Relaxed structures: WMoC2

Films of WMoC2 with (11-20) faces were cut to different thicknesses. Each has the bulk's composition, and bare surfaces. The in-plane lattice was held at the bulk's, and all atoms relaxed.

The (11-20) surface of WMoC2 (P-6m2), 4.3 Å film, relaxed in r2SCAN (VASP):
12
Lattice="5.6626 0 0 0 5.0498 0 0 0 15.897" pbc="T T F"
Mo 0 2.626 6.596
W 2.831 2.649 6.608
C 1.41 4.106 6.642
C 4.253 4.106 6.642
Mo 0 0.01 7.948
W 2.831 0.011 7.948
C 1.422 1.652 7.948
C 4.241 1.652 7.948
Mo 0 2.626 9.301
W 2.831 2.649 9.289
C 1.41 4.106 9.255
C 4.253 4.106 9.255

The (11-20) surface of WMoC2 (P-6m2), 4.3 Å film, relaxed in PBEsol (GPAW):
12
Lattice="5.6323 0 0 0 5.0123 0 0 0 15.897" pbc="T T F"
Mo 0 2.6 6.601
W 2.816 2.62 6.612
C 1.402 4.077 6.651
C 4.23 4.077 6.651
Mo 0 0.009 7.948
W 2.816 0.015 7.948
C 1.407 1.651 7.948
C 4.225 1.651 7.948
C 1.402 4.077 9.246
C 4.23 4.077 9.246
Mo 0 2.6 9.296
W 2.816 2.62 9.285

The (11-20) surface of WMoC2 (P-6m2), 5.8 Å film, relaxed in r2SCAN (VASP):
16
Lattice="5.6626 0 0 0 5.0498 0 0 0 17.3455" pbc="T T F"
Mo 0 2.634 6.593
W 2.831 2.648 6.613
C 1.412 4.098 6.651
C 4.251 4.098 6.651
Mo 0 0.005 7.945
W 2.831 0.009 7.934
C 1.417 1.67 7.92
C 4.246 1.67 7.92
Mo 0 2.53 9.401
W 2.831 2.534 9.411
C 1.417 4.195 9.425
C 4.246 4.195 9.425
W 2.831 0.123 10.733
C 1.412 1.573 10.695
C 4.251 1.573 10.695
Mo 0 0.109 10.753

The (11-20) surface of WMoC2 (P-6m2), 5.8 Å film, relaxed in PBEsol (GPAW):
16
Lattice="5.6323 0 0 0 5.0123 0 0 0 17.3455" pbc="T T F"
Mo 0 2.606 6.605
W 2.816 2.618 6.619
C 1.403 4.068 6.661
C 4.23 4.068 6.661
Mo 0 0.006 7.949
W 2.816 0.01 7.936
C 1.406 1.666 7.935
C 4.226 1.666 7.935
Mo 0 2.512 9.396
W 2.816 2.517 9.409
C 1.406 4.172 9.41
C 4.226 4.172 9.41
Mo 0 0.1 10.741
W 2.816 0.112 10.727
C 1.403 1.562 10.685
C 4.23 1.562 10.685

The (11-20) surface of WMoC2 (P-6m2), 7.2 Å film, relaxed in r2SCAN (VASP):
20
Lattice="5.6626 0 0 0 5.0498 0 0 0 18.7939" pbc="T T F"
Mo 0 2.621 6.577
W 2.831 2.635 6.597
C 1.41 4.09 6.646
C 4.252 4.09 6.646
Mo 0 0.011 7.948
W 2.831 0.012 7.937
C 1.415 1.675 7.926
C 4.247 1.675 7.926
Mo 0 2.534 9.397
W 2.831 2.536 9.397
C 1.422 4.221 9.397
C 4.241 4.221 9.397
Mo 0 0.011 10.846
W 2.831 0.012 10.857
C 1.415 1.675 10.868
C 4.247 1.675 10.868
C 1.41 4.09 12.148
C 4.252 4.09 12.148
Mo 0 2.621 12.217
W 2.831 2.635 12.197

The (11-20) surface of WMoC2 (P-6m2), 7.2 Å film, relaxed in PBEsol (GPAW):
20
Lattice="5.6323 0 0 0 5.0123 0 0 0 18.7939" pbc="T T F"
Mo 0 2.593 6.595
W 2.816 2.608 6.609
C 1.401 4.06 6.664
C 4.232 4.06 6.664
W 2.816 0.012 7.945
C 1.406 1.668 7.941
C 4.227 1.668 7.941
Mo 0 0.01 7.958
Mo 0 2.518 9.397
W 2.816 2.52 9.397
C 1.412 4.192 9.397
C 4.221 4.192 9.397
Mo 0 0.01 10.836
W 2.816 0.012 10.849
C 1.406 1.668 10.853
C 4.227 1.668 10.853
C 1.401 4.06 12.13
C 4.232 4.06 12.13
Mo 0 2.593 12.199
W 2.816 2.608 12.185

The (11-20) surface of WMoC2 (P-6m2), 8.7 Å film, relaxed in r2SCAN (VASP):
24
Lattice="5.6626 0 0 0 5.0498 0 0 0 20.2424" pbc="T T F"
Mo 0 2.618 6.566
W 2.831 2.632 6.587
C 1.411 4.083 6.638
C 4.251 4.083 6.638
Mo 0 0.008 7.938
W 2.831 0.009 7.927
C 1.414 1.676 7.93
C 4.249 1.676 7.93
Mo 0 2.538 9.399
W 2.831 2.537 9.4
C 1.417 4.22 9.396
C 4.245 4.22 9.396
Mo 0 0.013 10.844
W 2.831 0.012 10.842
C 1.417 1.695 10.846
C 4.245 1.695 10.846
Mo 0 2.533 12.305
W 2.831 2.534 12.315
C 1.414 4.201 12.312
C 4.249 4.201 12.312
C 1.411 1.558 13.604
C 4.251 1.558 13.604
Mo 0 0.093 13.677
W 2.831 0.107 13.655

The (11-20) surface of WMoC2 (P-6m2), 8.7 Å film, relaxed in PBEsol (GPAW):
24
Lattice="5.6323 0 0 0 5.0123 0 0 0 20.2424" pbc="T T F"
Mo 0 2.59 6.59
W 2.816 2.603 6.604
C 1.402 4.052 6.664
C 4.231 4.052 6.664
W 2.816 0.009 7.939
Mo 0 0.008 7.951
C 1.404 1.669 7.951
C 4.228 1.669 7.951
Mo 0 2.52 9.404
W 2.816 2.52 9.405
C 1.408 4.191 9.398
C 4.225 4.191 9.398
Mo 0 0.014 10.838
W 2.816 0.014 10.837
C 1.408 1.685 10.844
C 4.225 1.685 10.844
Mo 0 2.514 12.291
W 2.816 2.515 12.303
C 1.404 4.175 12.292
C 4.228 4.175 12.292
W 2.816 0.097 13.638
C 1.402 1.546 13.579
C 4.231 1.546 13.579
Mo 0 0.084 13.652
